Crystal record: CaNi2Ga (P63/mmc)

CaNi2Ga was derived from SrNi2Ga (P63/mmc) by replacing Sr by Ca.

Method
Structure relaxed by r2SCAN in a DFT program. Relaxed separately: the hybrid HSE06 and PBEsol.

Computing times, on virtual CPUs of a shared AMD EPYC server
Method | k-points | One run
r2SCAN | 10×10×4 | 66 s on 1 CPU
PBEsol | 10×10×4 | 43 s on 1 CPU
r2SCAN+rVV10 | 10×10×4 | 52 s on 1 CPU
HSE06 | 8×8×3 | 1.7 min on 4 CPUs
PBEsol+DMFT (w2dynamics) | 12×12×4 | not given
One run is the wall time to compute the 8-atom cell from scratch, at fixed geometry with those k-points, plus any analysis of its bands, orbitals and charges, which differs between methods. DMFT's k-points and times are for primitive cells, which can have fewer atoms, and one run covers its bands and all the iterations of its loop.

The properties listed below are for a state with no moment on Ni. The resistivity is only the part that phonons cause in a perfect, ordered crystal, by the Boltzmann equation with harmonic phonons and no thermal expansion. In tests, half of 74 compounds measured 1.1 to 2 times r2SCAN's value, or 1.2 to 2.1 times PBEsol's, in part from their defects. A quarter measured more, carbides often several times as much, and a few about a third less than was computed. The mean over directions is the inverse of the mean conductivity, and is near a polycrystal's value. HSE06 tends to make a metal's bands too wide and its moments too large, so a GGA is often nearer to measurement. The density of states is a broadened average over interpolated bands, and can be 20% or more from the value at the Fermi level itself.

Properties
Property | Method and value
Formation energy (eV/atom) | r2SCAN gives −0.379, HSE06 gives −0.382, PBEsol gives −0.382
Volume per atom (Å³) | r2SCAN gives 17.77, HSE06 gives 17.79, PBEsol gives 17.39
Resistivity from phonons at 300 K (mean over directions), in μΩ cm | r2SCAN gives 13.5, PBEsol gives 11.9
Bulk modulus (GPa) | PBEsol gives 72
Density of states at E_F (states/eV per atom) | r2SCAN gives 0.57, HSE06 gives 0.40, PBEsol gives 0.60

It has no band gap in r2SCAN. It has none in HSE06 either. Dynamical mean-field theory (PBEsol+DMFT in w2dynamics; U = 8.5 eV and J = 0.93 eV on Ni d) describes the paramagnet at 600 K. Such results depend on U and J. The paramagnet is a Fermi liquid. It has a mass enhancement of 1.3 and no large unscreened d moment.

Stability
At 0 K, r2SCAN finds no imaginary vibration in a supercell of 256 atoms.

Structure
The crystal is hexagonal (P63/mmc). Its primitive cell in extended XYZ format, in Å:
8
Lattice="4.0974 0 0 -2.0487 3.5484 0 0 0 9.7755" pbc="T T T"
Ni 0 2.366 5.212
Ni 2.049 1.183 4.564
Ni 2.049 1.183 0.324
Ni 0 2.366 9.452
Ga 0 0 0
Ga 0 0 4.888
Ca 0 2.366 2.444
Ca 2.049 1.183 7.332